Relaxed structures: PtCu2

The amount of Ni in PtCu2 was varied, by putting it in place of one Pt atom in cells of 27 and 15 atoms. In each cell the atoms and the lattice relaxed.

PtCu2 (Immm), relaxed in PBE (Quantum ESPRESSO):
{"group": "Immm", "cell": {"a": 2.729, "b": 3.666, "c": 7.96}, "sites": [["Cu", "4i", 0, 0, 0.1687], ["Pt", "2c", 0, 0, 0.5]]}

Ni substituting for Pt in PtCu2 (Immm), 11.1% Ni, relaxed in PBE (Quantum ESPRESSO):
{"group": "Immm", "cell": {"a": 7.946, "b": 8.148, "c": 10.914}, "sites": [["Cu", "4e", 0.174, 0.5, 0.5], ["Cu", "8m", 0.1685, 0.5, 0.1652], ["Cu", "8n", 0.1702, 0.1685, 0.5], ["Cu", "16o", 0.1672, 0.1623, 0.1652], ["Ni", "2a", 0, 0, 0], ["Pt", "4g", 0, 0.3264, 0], ["Pt", "4i", 0, 0, 0.3345], ["Pt", "8l", 0, 0.3335, 0.3327]]}

Ni substituting for Pt in PtCu2 (Immm), 20% Ni, relaxed in PBE (Quantum ESPRESSO):
{"group": "C2/m", "cell": {"a": 8.831, "b": 7.891, "c": 6.492, "beta": 120.97}, "sites": [["Cu", "4g", 0, 0.3248, 0], ["Cu", "8j", 0.0996, 0.166, 0.3964], ["Cu", "8j", 0.2047, 0.3325, 0.7993], ["Ni", "2a", 0, 0, 0], ["Pt", "4i", 0.0985, 0.5, 0.3952], ["Pt", "4i", 0.1969, 0, 0.8071]]}
